Computed properties of Ag2SOH2 (Pmn21)

This crystal was built from LiOH (Ama2) by replacing 50% of the O by S in an ordered pattern, then replacing Li by Ag.

Structure relaxed by PBEsol in our DFT code. Also run on that structure: the hybrid HSE06 (VASP), r2SCAN (Quantum ESPRESSO) and rMGGAC (VASP).

Computing times, on virtual CPUs of a shared Intel Xeon server
Method | k-points | One run
PBEsol (our DFT code) | 5×6×5 | not given
r2SCAN (Quantum ESPRESSO) | 5×6×5 | 7.1 min on 16 CPUs
rMGGAC (VASP) | 5×6×5 | not given
HSE06 (VASP) | 3×3×3 | not given
B3LYP (Quantum ESPRESSO) | 3×3×3 | 37 min on 16 CPUs
One run is the wall time to compute the 12-atom cell from scratch, at fixed geometry with those k-points, plus any analysis of its bands, orbitals and charges, which differs between methods.

The cell's proportions changed by 23% as it relaxed. The formation energy's elemental references include the S8 molecule. rMGGAC is the meta-GGA MGGAC with a revised correlation, which also depends on the kinetic energy density.

Property | Method and value
Band gap (eV) | PBEsol gives 0.82, HSE06 gives 1.87, r2SCAN gives 1.13, rMGGAC gives 1.31
Formation energy (eV/atom) | PBEsol gives −0.275
Volume per atom (Å³) | PBEsol gives 13.75
Harmonic-mean electron mass (m_e) | PBEsol gives 1.221, r2SCAN gives 0.809
Harmonic-mean hole mass (m_e) | PBEsol gives 0.72, r2SCAN gives 0.78
Highest TO phonon at Γ (cm⁻¹) | PBEsol gives 3562

In PBEsol the gap is indirect; the valence edge is mainly S p and Ag d. In VASP, PBEsol gives a harmonic-mean electron mass of 0.914 m_e. Local-orbital WC in the program SIESTA has no result, as its relaxation didn't settle in 14 steps. r2SCAN in our DFT code has no result, as its relaxation didn't settle in 14 steps.

At 0 K, PBEsol finds almost no stiffness against one strain.

The crystal is orthorhombic, Pmn21 (No. 31), with a = 6.179 Å, b = 5.385 Å, c = 4.958 Å. Its sites are H 2a (0, 0.311, 0.946), 2a (0, 0.830, 0.535); Ag 4b (0.247, 0.288, 0.427); O 2a (0, 0.444, 0.811); S 2a (0, 0.963, 0.298).